Crystal record: PdGa2Al2Ge (R3m)

The starting structure is that of PdAl4Si (R-3m), with Si replaced by Ge and half of the Al replaced by Ga in one ordered arrangement.

Structure relaxed by PBEsol in the program GPAW. Relaxed separately: the machine-learned potential PET-OMat-S.

Computing times, on virtual CPUs of a shared server
Method | k-points | One run
PBEsol (GPAW) | 11×11×11 | 2.4 min on 4 CPUs
PET-OMat-S | n/a | under 1 s on 1 CPU
One run is the wall time to compute the 6-atom cell from scratch, at fixed geometry with those k-points, plus any analysis of its bands, orbitals and charges, which differs between methods.

The density of states is a broadened average over interpolated bands, and can be 20% or more from the value at the Fermi level itself.

The crystal is trigonal (R3m). Its primitive cell in extended XYZ format, in Å:
6
Lattice="2.1446 3.7146 0 -2.1446 3.7146 0 0 -2.4764 6.8611" pbc="T T T"
Al 0 0 2.462
Al 0 2.476 0.699
Ga 0 2.476 6.196
Ga 0 4.953 4.38
Ge 0 2.476 3.399
Pd 0 0 0.016

Property | PBEsol | PET-OMat-S
Formation energy (eV/atom) | −0.270 | −0.248
Volume per atom (Å³) | 18.22 | 18.92
Bulk modulus (GPa) | n/a | 71
Density of states at E_F (states/eV per atom) | 0.30 | n/a

It has no band gap in PBEsol.

At 0 K, PET-OMat-S finds no imaginary vibration in a supercell of 24 atoms.